Relaxed structures from a DFT study of interstitial As in Pb2ZrTiO6 (R3m)

They can include metastable forms and reference structures, such as a clean host or a free molecule. Learned potentials proposed many of the starting structures, and made any amorphous part.

A periodic cell (AsO36Pb12Ti6Zr6, charge -3), relaxed in r2SCAN:
61
Lattice="5.7339 -6.621 -4.7477 -2.867 8.2762 -4.7477 5.7339 6.621 4.7477" pbc="T T T"
O 1.958 2.756 -7.909
O 4.373 2.317 -7.52
Ti 2.724 1.677 -6.324
O 4.42 0.976 -5.287
O 2.809 3.359 -5.317
O 4.354 5.786 -5.281
O 7.183 5.795 -5.271
O 5.648 -1.719 -5.174
O 1.456 5.974 -5.227
Pb 5.65 3.177 -4.948
O 1.992 0.632 -4.738
Pb 0.031 3.906 -4.737
Zr 5.729 0.036 -3.908
Zr 2.87 5.032 -3.908
Zr 8.583 5.031 -3.917
O 3.815 9.403 -3.132
Pb 5.709 6.158 -3.049
O 4.157 -0.808 -2.887
O 7.305 -0.848 -2.876
O 4.352 3.945 -2.925
O 7.162 3.976 -2.884
O 1.391 8.815 -2.929
O 0.155 1.665 -2.759
O 5.802 1.714 -2.801
O 3.139 6.67 -2.753
O 3.052 -3.298 -2.736
Pb 2.721 1.758 -2.695
O 1.464 4.105 -2.672
O 8.461 6.657 -2.689
Pb 5.601 -3.324 -2.559
Pb 8.61 1.851 -2.589
Pb -0.018 6.962 -2.489
Ti 8.607 -1.605 -1.588
Ti 2.822 -1.522 -1.591
Ti 3.049 8.344 -1.554
As 5.767 8.332 -1.565
Ti 5.763 3.267 -1.485
Ti -0.036 3.38 -1.469
O 2.78 0.072 -0.655
O 5.732 5.004 -0.66
O 10.032 2.401 -0.615
O 1.373 7.4 -0.632
O 7.21 2.55 -0.546
O 2.876 9.912 -0.542
O 4.318 12.457 -0.502
O 8.637 -0.068 -0.428
O 4.419 2.443 -0.435
O 1.312 2.451 -0.399
Pb 5.617 0.161 -0.156
Pb 8.559 5.082 -0.124
Pb 2.853 5.229 -0.143
O 3.792 7.295 0.005
Zr 5.729 6.749 0.693
Zr 8.59 1.619 0.931
Zr 2.831 1.718 0.855
O 7.151 5.512 1.869
O 4.327 5.628 1.941
O 2.911 3.338 2.004
O 4.317 10.645 1.961
Pb 5.681 3.521 2.185
Pb 5.71 6.914 4.373

A periodic cell (AsO36Pb12Ti6Zr6, charge -1), relaxed in r2SCAN:
61
Lattice="5.7339 -6.621 -4.7477 -2.867 8.2762 -4.7477 5.7339 6.621 4.7477" pbc="T T T"
O 1.649 2.512 -7.651
O 4.44 2.365 -7.416
Ti 2.82 1.592 -6.293
O 4.295 5.678 -5.391
O 5.496 -1.603 -5.334
O 2.992 3.231 -5.254
O 7.045 5.486 -5.268
O 1.399 5.555 -5.34
O 4.268 0.813 -5.208
Pb 5.564 3.328 -5.05
Pb 3.017 -1.664 -4.887
Pb 8.165 7.84 -4.843
Zr 5.799 -0.051 -3.941
Zr 2.771 4.901 -3.942
Zr 8.534 4.861 -3.893
O 7.322 -1.011 -2.951
O -1.243 4.241 -2.966
O 2.936 6.715 -3.001
Pb 3.251 1.735 -2.908
O 4.484 4.159 -2.922
O 1.736 9.194 -2.882
O 4.316 -0.902 -2.791
O 5.768 1.683 -2.827
O 1.58 -0.67 -2.713
O 7.273 3.93 -2.654
O 1.474 4.042 -2.665
O 8.684 6.585 -2.688
O 4.439 8.958 -2.679
Pb 5.574 -3.419 -2.586
Pb 8.685 1.573 -2.601
Pb -0.22 6.616 -2.583
Pb 5.461 6.535 -2.538
Ti -0.111 3.381 -1.659
Ti 8.511 -1.765 -1.622
Ti 2.854 -1.679 -1.492
Ti 5.806 3.252 -1.516
Ti 2.844 8.199 -1.549
As 1.188 1.392 -1.16
O 4.202 2.499 -0.661
O 9.818 2.591 -0.698
O 4.211 7.174 -0.647
O 1.423 7.415 -0.628
O 4.281 12.409 -0.568
O 8.594 -0.119 -0.536
O 5.727 4.875 -0.48
O 7.139 7.512 -0.533
O 6.969 2.339 -0.368
O 3.015 9.771 -0.439
Pb 5.535 9.855 -0.339
O 3.281 -0.33 -0.247
Pb 5.667 -0.063 -0.193
Pb 2.899 4.744 -0.243
O 1.236 2.895 -0.013
Zr 2.896 1.544 0.829
Zr 8.55 1.637 0.817
Zr 5.752 6.557 0.836
O 5.248 8.444 1.49
O 8.644 3.406 1.833
O 3.126 3.353 1.862
O 4.37 5.711 2.073
Pb 5.579 3.257 2.181

A periodic cell (AsO78Pb26Ti13Zr13, charge -1), relaxed in r2SCAN:
131
Lattice="11.4679 -3.3105 4.7477 8.6009 1.6552 -9.4954 2.867 8.2762 9.4954" pbc="T T T"
O 10.166 2.363 -7.386
Ti 8.609 1.627 -6.194
O 7.11 0.917 -5.312
O 12.795 0.955 -5.344
O 15.607 0.72 -5.215
O 9.95 0.784 -5.154
O 8.66 3.285 -5.228
Pb 11.409 3.274 -4.797
Zr 11.456 0.001 -3.866
Zr 17.175 0.02 -3.889
Zr 8.588 4.968 -3.864
O 13.082 -0.778 -2.896
O 18.819 -0.748 -2.882
O 5.821 1.743 -2.868
O 17.109 1.764 -2.872
O 15.763 -0.928 -2.828
O 11.434 1.76 -2.841
O 7.158 4.036 -2.791
O 12.865 4.045 -2.805
O 10.174 4.19 -2.839
Pb 8.507 1.695 -2.455
Pb 14.299 1.649 -2.428
Pb 11.388 6.563 -2.42
Ti 14.311 -1.647 -1.514
Ti 5.73 3.345 -1.472
Ti 11.442 3.307 -1.483
Ti 17.19 3.295 -1.472
O 14.418 0.002 -0.564
O 4.263 2.479 -0.638
O 9.98 2.555 -0.572
O 9.913 7.245 -0.56
O 8.752 -0.043 -0.514
O 7.114 2.429 -0.513
O 12.868 2.444 -0.517
O 18.57 2.37 -0.528
O 15.733 2.531 -0.546
O 17.351 4.915 -0.521
O 11.538 4.953 -0.526
O 12.882 7.465 -0.52
O 3.276 -0.339 -0.175
Pb 11.273 0.013 -0.2
Pb 5.67 -0.013 -0.06
Pb 17.252 0.035 -0.068
Pb 14.314 4.954 -0.055
Pb 8.579 5.074 -0.04
Pb 11.038 9.555 0
Zr 2.891 1.618 0.924
Zr 8.525 1.708 0.885
Zr 14.264 1.656 0.89
Zr 11.481 6.571 0.931
Zr 17.17 6.623 0.879
O 10.941 -1.439 1.555
O 10.216 1.031 1.802
O 20.055 3.427 1.847
Pb 14.703 -1.53 1.879
O 15.91 0.815 1.855
O 4.579 0.98 1.884
O 3.072 3.41 1.949
O 14.36 3.365 1.938
O 15.743 5.636 1.895
O 9.984 5.681 1.904
O 13.033 5.733 1.894
O 18.739 5.766 1.878
O 7.301 5.869 1.886
O 7.242 0.646 2
O 12.882 0.693 1.974
O 8.557 3.422 1.955
O 11.519 8.282 2.063
Pb 8.587 -1.639 2.207
Pb 5.565 3.288 2.314
Pb 11.323 3.337 2.285
Pb 17.011 3.345 2.268
Pb 8.453 8.255 2.328
Pb 14.277 8.353 2.252
Ti 11.333 0.12 3.136
Ti 19.962 4.918 3.205
Ti 5.729 0.011 3.276
Ti 8.556 4.966 3.277
Ti 14.309 4.974 3.285
As 12.69 -1.853 3.643
O 9.821 -0.632 4.091
O 11.338 1.808 4.118
O 5.813 1.668 4.237
O 15.756 4.114 4.204
O 18.579 4.134 4.164
O 9.993 4.2 4.234
O 12.89 4.205 4.24
O 14.395 6.616 4.211
O 20.073 6.577 4.214
O 8.638 6.664 4.192
O 17.195 1.626 4.252
O 4.29 4.135 4.252
O 7.128 4.278 4.261
Pb 8.605 1.637 4.687
Pb 14.283 1.603 4.726
Pb 11.493 6.568 4.707
Pb 17.201 6.651 4.698
O 12.716 -0.336 4.75
Pb 5.743 6.568 4.756
Zr 11.446 3.288 5.627
Zr 17.15 3.315 5.645
Zr 8.65 8.237 5.63
Zr 5.709 3.303 5.659
O 12.997 2.416 6.63
O 5.651 5.111 6.621
O 11.406 5.054 6.624
O 17.2 5.095 6.617
O 10.226 7.478 6.627
O 9.985 2.351 6.655
O 15.708 2.47 6.726
O 7.293 2.577 6.709
O 12.937 7.274 6.689
O 7.142 7.397 6.71
O 4.417 7.624 6.802
Pb 11.427 -0.051 7.026
Pb 8.523 4.846 7.043
Pb 14.257 4.954 7.06
Ti 14.332 1.653 8.034
Ti 11.444 6.587 7.999
Ti 5.74 6.617 8.075
O 12.891 0.835 8.932
O 7.136 5.506 8.875
O 12.818 5.603 8.875
O 18.604 5.735 8.926
O 15.72 5.872 8.931
O 14.373 3.3 9.008
O 10.006 5.836 8.953
Pb 11.446 3.332 9.427
Zr 14.319 4.967 10.392
O 8.446 6.73 11.36
O 12.869 4.059 11.45

A periodic cell (AsO36Pb12Ti6Zr6, charge -1), relaxed in r2SCAN:
61
Lattice="5.7339 -6.621 -4.7477 -2.867 8.2762 -4.7477 5.7339 6.621 4.7477" pbc="T T T"
O 1.532 2.589 -7.495
O 4.188 2.557 -7.526
Pb 2.94 4.873 -7.123
Ti 2.883 1.628 -6.267
Pb 5.751 2.803 -5.381
O 4.24 0.707 -5.308
O 4.457 5.629 -5.29
O 1.505 5.745 -5.275
O 5.603 -1.704 -5.248
O 2.916 3.22 -5.144
Pb 2.909 -1.519 -4.879
Pb 0.036 3.491 -4.79
Zr 8.555 5.02 -3.989
Zr 5.776 -0.073 -3.822
Zr 3.054 4.896 -3.775
As 5.937 4.857 -3.655
O 5.711 1.783 -2.955
O 8.611 6.789 -2.95
O 1.202 4.29 -2.871
O 4.155 -0.8 -2.788
O 0.124 1.769 -2.821
O 3.012 6.634 -2.765
O 1.433 8.87 -2.837
O 4.138 9.18 -2.781
O 7.155 -0.91 -2.655
Pb 8.592 1.889 -2.58
Pb 2.868 1.583 -2.506
Pb 0.114 6.494 -2.539
O 7.261 4.103 -2.39
Pb 5.711 7.239 -2.406
O 3.713 3.745 -2.203
Ti 8.696 -1.581 -1.556
Ti 2.93 -1.7 -1.468
Ti 0.028 3.305 -1.509
Ti 5.611 3.275 -1.524
Ti 2.866 8.305 -1.51
O 1.848 12.734 -0.882
O 10.023 2.434 -0.598
O 2.688 -0.124 -0.464
O 4.434 2.07 -0.485
O 7.097 2.294 -0.524
O 1.466 2.555 -0.542
O 1.436 7.295 -0.549
O 7.255 7.322 -0.487
O 4.452 12.187 -0.504
O 4.244 7.54 -0.443
O 2.629 9.842 -0.439
O 8.626 -0.147 -0.308
O 5.474 4.78 -0.322
Pb 2.952 4.987 -0.207
Pb 5.824 0.098 -0.11
Zr 2.884 1.636 0.835
Zr 8.617 1.755 0.805
Zr 5.706 6.662 0.888
O 3.048 3.41 1.849
O 8.645 3.447 1.861
O 4.076 6.022 1.908
O 4.277 10.615 1.851
O 7.082 5.626 1.983
Pb 5.82 3.455 2.074
Pb 5.721 6.608 4.567

A periodic cell (AsO36Pb12Ti6Zr6, charge -1), relaxed in r2SCAN:
61
Lattice="5.7339 -6.621 -4.7477 -2.867 8.2762 -4.7477 5.7339 6.621 4.7477" pbc="T T T"
O 4.116 2.412 -7.696
Ti 2.848 1.679 -6.273
O 5.901 -1.652 -5.356
O 4.325 0.833 -5.363
O 2.9 3.337 -5.394
O 4.206 5.872 -5.33
O 1.343 5.738 -5.243
O 7.051 5.85 -5.141
Pb 5.9 3.312 -4.998
Pb 2.964 -1.651 -4.809
O 7.241 1.434 -4.692
Zr 5.845 0.025 -3.985
Zr 2.908 4.874 -3.953
Zr 8.598 4.954 -3.897
O 1.414 3.573 -3.093
Pb -0.411 6.746 -2.978
O 3.221 6.885 -3.026
O 4.332 -0.982 -2.907
O 7.285 -0.863 -2.862
O 1.615 -0.76 -2.88
O 7.094 4.002 -2.89
O 4.121 9.294 -2.859
O 4.354 4.049 -2.824
O 8.384 6.691 -2.791
O 7.16 9.046 -2.815
O 5.565 1.634 -2.664
O 1.379 8.94 -2.748
Pb 5.871 -3.191 -2.559
Pb 8.646 1.556 -2.628
Pb 2.914 1.675 -2.535
Pb 5.798 6.554 -2.464
As 1.906 6.062 -1.861
Ti 5.793 3.207 -1.601
Ti 0.053 3.277 -1.559
Ti 8.603 -1.671 -1.466
Ti 2.923 -1.636 -1.546
Ti 2.884 8.329 -1.493
O 1.485 2.451 -0.579
O 7.194 2.531 -0.563
O 5.721 5.007 -0.572
O 2.825 10.117 -0.645
O 4.239 12.533 -0.605
O 2.971 -0.03 -0.534
O 8.565 0.021 -0.508
O 4.315 7.592 -0.486
O 4.387 2.473 -0.391
O 10.122 2.588 -0.433
O 7.162 7.588 -0.44
Pb 5.786 0.086 -0.161
Pb 5.812 9.857 -0.183
Pb 11.322 0.03 -0.146
Pb 3.269 4.671 0.039
Zr 8.62 1.685 0.832
Zr 2.876 1.62 0.873
Zr 5.768 6.625 0.892
O 8.496 3.454 1.871
O 4.43 10.765 1.871
O 4.275 5.718 2.012
O 5.516 8.252 2.046
O 2.785 3.265 2.094
Pb 5.959 3.259 2.218

A periodic cell (AsO36Pb12Ti6Zr6, charge +1), relaxed in r2SCAN:
61
Lattice="5.7339 -6.621 -4.7477 -2.867 8.2762 -4.7477 5.7339 6.621 4.7477" pbc="T T T"
O 4.329 2.4 -7.511
Ti 2.743 1.669 -6.285
Pb 6.238 3.597 -5.533
O 2.831 3.386 -5.405
O 5.669 -1.612 -5.261
O 4.262 0.882 -5.153
O 1.398 5.777 -5.204
O 4.334 5.843 -5.225
O 7.179 5.928 -5.179
Pb 2.943 -1.594 -4.763
Pb -2.802 8.214 -4.78
Zr 5.837 -0.077 -3.863
As 4.385 2.52 -3.906
Zr 2.797 4.994 -3.865
Zr 8.615 4.984 -3.819
O 1.539 9.032 -2.86
O 7.302 9.031 -2.876
O 4.203 -0.909 -2.82
O 1.393 3.961 -2.789
O 2.867 6.702 -2.824
O 8.681 6.721 -2.767
O 4.264 8.989 -2.838
O 7.232 -0.852 -2.744
O 5.643 1.697 -2.716
O 7.137 4.069 -2.743
O 4.402 4.312 -2.679
Pb 5.608 6.443 -2.587
Pb 5.963 -3.318 -2.49
Pb 8.714 1.751 -2.483
Pb -0.049 6.851 -2.472
Pb 2.382 1.497 -2.393
Ti 2.943 -1.669 -1.468
Ti 8.636 -1.556 -1.494
Ti 2.937 8.232 -1.498
Ti 5.818 3.337 -1.43
Ti -0.054 3.383 -1.445
O 8.618 0.068 -0.559
O 4.288 7.339 -0.561
O 4.229 2.612 -0.503
O 9.915 2.61 -0.531
O 5.764 4.955 -0.461
O 1.419 7.523 -0.517
O 3.017 9.875 -0.474
O 4.311 12.403 -0.496
O 2.843 -0.08 -0.428
O 7.068 2.432 -0.422
O 1.26 2.504 -0.376
O 7.202 7.522 -0.407
Pb 3.022 4.84 -0.157
Pb 5.82 0.036 -0.074
Pb 5.669 9.998 -0.038
Zr 2.919 1.661 0.808
Zr 8.637 1.649 0.9
Zr 5.696 6.62 0.861
O 2.746 3.406 1.926
O 4.197 5.696 1.891
O 4.407 10.754 1.923
O 8.504 3.367 1.97
O 7.164 5.669 1.961
O 5.525 8.355 1.955
Pb 6.023 3.447 2.226

A periodic cell (AsO78Pb26Ti13Zr13, charge +1), relaxed in r2SCAN:
131
Lattice="11.4679 -3.3105 4.7477 8.6009 1.6552 -9.4954 2.867 8.2762 9.4954" pbc="T T T"
O 9.958 2.418 -7.613
Ti 8.686 1.629 -6.274
O 15.695 0.74 -5.363
O 7.136 0.899 -5.356
O 10.012 0.77 -5.311
O 12.87 0.839 -5.348
O 8.699 3.294 -5.316
Pb 11.464 3.355 -4.797
Zr 17.17 0.027 -3.993
Zr 11.473 0.032 -3.892
Zr 8.599 4.974 -3.861
O 12.993 -0.921 -2.954
O 18.697 -0.91 -2.97
O 15.722 -0.906 -2.897
O 11.427 1.751 -2.86
O 17.081 1.781 -2.937
O 7.123 4.057 -2.85
O 10.132 4.102 -2.89
O 12.82 4.078 -2.868
O 5.652 1.713 -2.818
Pb 14.401 1.722 -2.477
Pb 8.653 1.76 -2.474
Pb 11.452 6.669 -2.455
Ti 14.216 -1.648 -1.607
Ti 11.472 3.341 -1.503
Ti 17.195 3.387 -1.534
Ti 5.754 3.357 -1.444
Pb 17.675 0.282 -0.836
O 14.199 0.066 -0.713
O 8.638 0 -0.577
O 7.14 2.448 -0.563
O 9.991 2.534 -0.599
O 15.764 2.487 -0.6
O 11.442 4.986 -0.582
O 17.214 4.994 -0.58
O 12.909 7.402 -0.583
O 10.041 7.474 -0.573
O 2.916 -0.101 -0.46
O 12.87 2.528 -0.524
O 4.278 2.594 -0.498
O 18.621 2.57 -0.538
Pb 5.745 -0.002 -0.074
Pb 11.461 0.009 -0.061
Pb 8.597 4.986 -0.051
Pb 14.308 5.005 -0.059
As 15.839 -0.794 0.799
Zr 2.905 1.637 0.861
Zr 8.598 1.66 0.855
Zr 14.293 1.705 0.86
Zr 11.457 6.62 0.867
Zr 17.206 6.618 0.869
O 10.155 0.854 1.841
O 11.346 -1.572 1.868
O 7.1 0.738 1.865
O 12.848 0.708 1.873
O 4.411 0.839 1.894
O 2.762 3.382 1.909
O 8.561 3.411 1.875
O 14.318 3.421 1.864
O 20.042 3.408 1.897
O 7.245 5.746 1.881
O 9.948 5.726 1.87
O 12.961 5.73 1.864
O 15.658 5.77 1.865
O 18.728 5.772 1.872
O 11.46 8.374 1.867
O 15.868 0.988 2.044
Pb 8.621 -1.674 2.223
Pb 17.168 3.209 2.265
Pb 5.795 3.318 2.288
Pb 11.407 3.387 2.281
Pb 14.411 8.235 2.259
Pb 8.637 8.409 2.267
Pb 13.854 -1.852 2.387
Ti 5.721 0.015 3.223
Ti 11.409 0.073 3.247
Ti 8.583 4.992 3.227
Ti 14.341 4.957 3.237
Ti 20.044 4.951 3.237
O 9.934 -0.736 4.113
O 20.101 6.645 4.117
O 5.785 1.648 4.185
O 11.413 1.709 4.152
O 17.31 1.677 4.221
O 4.288 4.117 4.171
O 15.757 4.107 4.166
O 7.155 4.163 4.174
O 10.017 4.166 4.165
O 12.873 4.182 4.174
O 18.632 4.189 4.214
O 14.322 6.613 4.158
O 8.575 6.654 4.163
O 12.759 -0.754 4.319
Pb 14.376 1.593 4.647
Pb 17.22 6.627 4.635
Pb 8.589 1.703 4.671
Pb 5.759 6.641 4.719
Pb 11.596 6.579 4.669
Pb 22.897 6.603 4.717
Zr 5.719 3.321 5.611
Zr 11.456 3.322 5.604
Zr 17.202 3.331 5.637
Zr 8.677 8.178 5.588
O 9.925 2.442 6.6
O 12.949 2.406 6.609
O 15.682 2.362 6.585
O 7.253 2.51 6.64
O 5.732 5.068 6.603
O 11.489 5.064 6.615
O 4.349 7.368 6.614
O 7.11 7.37 6.609
O 10.156 7.411 6.626
O 12.861 7.351 6.606
O 17.191 5.06 6.665
Pb 11.754 0.094 6.933
Pb 8.569 4.969 7.032
Pb 14.227 4.986 7.001
Ti 14.373 1.671 7.981
Ti 5.746 6.579 7.998
Ti 11.456 6.641 7.986
O 12.905 0.871 8.935
O 14.352 3.328 8.879
O 7.16 5.723 8.893
O 10.013 5.836 8.917
O 12.884 5.764 8.902
O 15.731 5.856 8.935
O 18.591 5.867 9.002
Pb 11.424 3.259 9.43
Zr 14.27 4.933 10.32
O 12.807 4.042 11.335
O 8.5 6.735 11.329

A periodic cell (AsO78Pb26Ti13Zr13, charge +1), relaxed in r2SCAN:
131
Lattice="11.4679 -3.3105 4.7477 8.6009 1.6552 -9.4954 2.867 8.2762 9.4954" pbc="T T T"
O 9.882 2.558 -7.63
Ti 8.702 1.563 -6.214
O 10.098 0.676 -5.405
O 7.222 0.727 -5.316
O 12.964 0.742 -5.299
O 8.798 3.052 -5.066
Pb 11.42 3.366 -4.801
Zr 17.054 -0.098 -4.075
Zr 11.458 0.012 -3.857
Zr 8.555 4.934 -3.948
O 12.928 -0.925 -2.853
O 15.607 -0.786 -2.878
O 11.439 1.793 -2.91
O 7.005 4.215 -2.857
O 12.775 4.157 -2.861
O 17.283 1.645 -2.79
O 10.079 4.157 -2.839
O 18.589 -0.778 -2.731
O 5.861 1.703 -2.737
Pb 8.595 1.714 -2.475
Pb 11.375 6.53 -2.462
Pb 14.364 1.671 -2.433
As 18.556 0.809 -1.695
Ti 14.265 -1.688 -1.537
Ti 5.736 3.285 -1.45
Ti 11.461 3.316 -1.505
Ti 17.136 3.461 -1.457
O 2.719 0.031 -0.583
O 8.47 0.011 -0.569
O 10.064 2.443 -0.56
O 12.905 2.521 -0.601
O 15.752 2.464 -0.553
O 16.97 5.081 -0.617
O 10.024 7.437 -0.591
O 12.895 7.452 -0.559
O 14.211 -0.02 -0.538
O 4.372 2.401 -0.509
O 7.239 2.618 -0.528
O 11.438 4.968 -0.53
O 18.553 2.846 -0.369
Pb 0.108 0.027 -0.096
Pb 5.797 -0.049 -0.075
Pb 11.49 -0.004 -0.092
Pb 8.627 4.968 -0.052
Pb 14.294 5.019 -0.033
Pb 16.732 -0.195 0.1
Zr 2.94 1.612 0.866
Zr 8.593 1.684 0.872
Zr 14.276 1.706 0.898
Zr 17.223 6.619 0.891
Zr 11.45 6.65 0.875
O 12.683 0.916 1.84
O 20.218 3.384 1.827
O 18.678 5.594 1.82
O 11.416 8.464 1.8
O 11.614 -1.553 1.852
O 4.334 0.636 1.887
O 10.012 0.603 1.853
O 7.032 0.85 1.858
O 3.062 3.396 1.883
O 8.722 3.396 1.924
O 14.285 3.472 1.855
O 7.24 5.678 1.898
O 9.93 5.823 1.916
O 12.964 5.827 1.924
O 15.649 5.828 1.901
O 15.694 0.833 2.08
Pb 8.605 -1.563 2.175
Pb 17.272 3.197 2.243
Pb 14.195 -1.703 2.302
Pb 5.749 3.361 2.299
Pb 11.464 3.354 2.305
Pb 14.436 8.148 2.272
Pb 8.64 8.264 2.333
Ti 5.697 0.041 3.241
Ti 11.433 0.013 3.196
Ti 20.073 4.915 3.195
Ti 8.599 4.979 3.261
Ti 14.333 4.955 3.259
O 12.939 -0.764 4.13
O 11.336 1.672 4.146
O 18.665 4.007 4.126
O 10.081 -0.911 4.169
O 7.223 -0.702 4.166
O 5.634 1.673 4.161
O 7.215 4.067 4.205
O 12.886 4.133 4.166
O 15.746 4.111 4.197
O 4.348 4.227 4.226
O 10.05 4.21 4.227
O 8.541 6.624 4.196
O 14.389 6.579 4.239
O 19.974 6.555 4.188
O 17.112 1.626 4.265
Pb 14.547 1.713 4.613
Pb 8.629 1.741 4.673
Pb 11.455 6.632 4.692
Pb 17.044 6.585 4.667
Pb 5.724 6.66 4.713
Zr 5.726 3.319 5.639
Zr 17.254 3.32 5.621
Zr 11.457 3.364 5.628
Zr 8.608 8.278 5.64
Pb 12.005 0.253 6.461
O 7.201 2.281 6.58
O 9.916 2.475 6.636
O 13.038 2.544 6.639
O 11.555 5.079 6.647
O 17.249 5.085 6.592
O 10.061 7.29 6.611
O 4.392 7.39 6.602
O 7.09 7.417 6.649
O 12.75 7.492 6.631
O 15.707 2.498 6.658
O 5.818 5.05 6.681
Pb 14.282 4.892 7.023
Pb 8.579 5.133 7.029
Ti 14.392 1.681 8.011
Ti 5.712 6.599 7.999
Ti 11.482 6.643 7.998
O 12.923 0.771 8.827
O 15.782 5.718 8.915
O 10.032 5.772 8.924
O 18.626 5.791 8.918
O 14.295 3.313 8.959
O 7.166 5.929 8.993
O 12.918 5.886 8.959
Pb 11.462 3.24 9.407
Zr 14.309 4.948 10.371
O 12.78 4.166 11.406
O 8.725 6.702 11.399

A periodic cell (AsO78Pb26Ti13Zr13, charge +1), relaxed in r2SCAN:
131
Lattice="11.4679 -3.3105 4.7477 8.6009 1.6552 -9.4954 2.867 8.2762 9.4954" pbc="T T T"
O 9.996 2.433 -7.558
Ti 8.678 1.603 -6.286
O 7.208 0.791 -5.285
O 12.882 0.822 -5.326
O 15.713 0.781 -5.308
O 10.029 0.865 -5.276
O 8.492 3.311 -5.337
Pb 11.447 3.386 -4.814
Zr 17.198 0.017 -3.966
Zr 11.438 0.004 -3.878
Zr 8.518 4.938 -3.871
O 12.972 -0.849 -2.877
O 15.639 -0.828 -2.912
O 18.774 -0.816 -2.948
O 17.246 1.748 -2.889
O 10.089 4.073 -2.939
O 12.748 4.123 -2.87
O 5.635 1.728 -2.787
O 11.44 1.743 -2.829
Pb 14.294 1.525 -2.489
Pb 8.672 1.72 -2.503
O 7.333 3.902 -2.492
Pb 11.482 6.636 -2.474
Ti 17.269 3.463 -1.664
Ti 14.267 -1.709 -1.494
Ti 11.441 3.339 -1.534
Ti 5.805 3.267 -1.438
Pb 17.255 -0.547 -0.84
O 18.799 2.675 -0.747
O 2.911 0.009 -0.574
O 8.661 0.003 -0.552
O 14.304 0.015 -0.586
O 12.89 2.537 -0.56
O 4.157 2.591 -0.617
O 9.923 2.579 -0.617
O 11.387 4.983 -0.583
O 17.214 4.979 -0.553
O 12.933 7.425 -0.563
O 10.096 7.495 -0.583
O 15.916 2.431 -0.434
O 6.972 2.353 -0.348
Pb 11.343 -0.129 -0.087
Pb 5.764 0.037 -0.06
Pb 8.635 4.953 -0.095
Pb 14.353 4.984 -0.019
As 17.153 1.652 0.749
Zr 2.855 1.635 0.853
Zr 8.6 1.65 0.883
Zr 14.161 1.662 0.858
Zr 11.481 6.624 0.865
O 4.474 0.892 1.843
O 10.18 0.857 1.83
O 11.382 -1.555 1.874
O 15.873 0.889 1.85
O 2.917 3.413 1.869
O 8.635 3.434 1.885
O 14.327 3.422 1.886
O 20.019 3.393 1.886
O 12.964 5.736 1.875
O 15.654 5.827 1.868
O 18.732 5.803 1.893
O 9.899 5.856 1.874
O 11.484 8.394 1.872
O 7.178 0.697 1.952
O 12.86 0.738 1.98
O 7.228 5.795 1.962
Pb 14.511 -1.721 2.241
Pb 8.606 -1.639 2.236
Pb 8.559 7.961 2.194
Pb 5.641 3.236 2.313
Pb 11.373 3.282 2.309
Pb 14.414 8.195 2.292
Pb 17.232 3.838 2.434
Ti 5.723 -0.003 3.248
Ti 11.483 -0.022 3.243
Ti 8.563 4.911 3.278
Ti 14.272 4.953 3.271
Ti 20.124 4.99 3.259
O 9.927 -0.733 4.107
O 10.057 4.185 4.149
O 20.154 6.653 4.142
O 5.736 1.641 4.197
O 11.38 1.67 4.173
O 4.3 4.109 4.183
O 7.194 4.092 4.247
O 12.843 4.171 4.196
O 8.566 6.605 4.215
O 14.257 6.654 4.155
O 12.781 -0.862 4.269
O 17.133 1.632 4.273
O 15.652 4.211 4.321
O 18.753 4.194 4.344
Pb 8.639 1.593 4.591
Pb 14.477 1.561 4.646
Pb 5.771 6.575 4.711
Pb 11.461 6.574 4.693
Pb 17.174 6.642 4.747
Zr 11.509 3.291 5.607
Zr 17.178 3.271 5.645
Zr 8.629 8.284 5.637
Zr 5.731 3.28 5.652
O 9.825 2.563 6.511
O 5.737 5.058 6.621
O 11.459 5.051 6.633
O 4.384 7.39 6.643
O 7.077 7.393 6.615
O 12.783 7.406 6.618
O 7.149 2.336 6.73
O 12.923 2.413 6.706
O 15.642 2.479 6.662
O 17.161 5.069 6.655
O 10.072 7.348 6.66
Pb 11.475 -0.073 7.016
Pb 14.344 4.838 7.038
Pb 8.665 5.106 6.996
Ti 14.307 1.62 8.008
Ti 5.738 6.614 7.992
Ti 11.502 6.623 7.984
O 14.315 3.288 8.948
O 7.181 5.803 8.909
O 10.038 5.825 8.934
O 12.911 5.824 8.945
O 15.711 5.807 8.936
O 12.95 0.743 8.982
O 18.55 5.775 8.982
Pb 11.473 3.257 9.439
Zr 8.62 5.035 10.318
Zr 14.34 4.935 10.386
O 12.835 4.044 11.371
O 8.53 6.752 11.361
Pb 14.325 4.963 14.178

A periodic cell (AsO36Pb12Ti6Zr6, charge +3), relaxed in r2SCAN:
61
Lattice="5.7339 -6.621 -4.7477 -2.867 8.2762 -4.7477 5.7339 6.621 4.7477" pbc="T T T"
O 4.183 2.45 -7.591
As 1.372 4.054 -6.451
Ti 3.008 1.547 -6.252
O 4.319 0.733 -5.292
O 7.145 5.726 -5.318
O 4.31 5.78 -5.281
O 2.857 3.16 -5.186
O 5.629 -1.751 -5.141
O 1.36 6.047 -5.092
Pb 5.767 3.455 -4.86
Pb 3.014 -1.61 -4.834
Zr 5.747 0.082 -3.877
Zr 2.875 4.959 -3.904
Zr 8.573 5.056 -3.878
Pb 6.288 -3.014 -3.022
O 4.309 4 -2.856
O 7.017 4.185 -2.858
O 8.503 6.784 -2.877
O 7.199 -0.922 -2.817
O 4.173 -0.808 -2.805
O 5.798 1.776 -2.841
O 2.908 6.657 -2.787
O 1.468 8.937 -2.805
O 4.184 9.055 -2.847
O 1.327 4.14 -2.747
O 7.132 9.193 -2.715
Pb 8.549 1.742 -2.558
Pb 2.901 1.839 -2.552
Pb 0.231 6.548 -2.549
Pb 5.804 6.641 -2.438
Ti 2.86 8.283 -1.551
Ti 8.678 -1.656 -1.521
Ti 2.85 -1.513 -1.48
Ti 0.001 3.306 -1.477
Ti 5.688 3.339 -1.535
O 8.546 -0.041 -0.555
O 2.665 0.062 -0.554
O 10.003 2.415 -0.552
O 4.268 2.463 -0.572
O 7.138 2.564 -0.568
O 5.577 4.978 -0.575
O 1.485 7.342 -0.54
O 7.224 7.321 -0.544
O 4.315 7.492 -0.481
O 2.878 9.882 -0.476
O 4.283 12.4 -0.549
O 1.334 2.488 -0.408
Pb 5.771 -0.204 -0.17
Pb 3.05 5.118 -0.213
Pb 0.131 0.164 -0.114
Pb 5.281 9.708 0.122
Zr 8.429 1.599 0.66
Zr 2.961 1.613 0.866
Zr 5.805 6.582 0.869
O 2.818 3.368 1.911
O 7.194 5.563 1.901
O 4.22 5.708 1.899
O 5.764 8.34 1.941
O 8.681 3.279 1.971
O 4.29 10.671 1.961
Pb 5.844 3.404 2.296
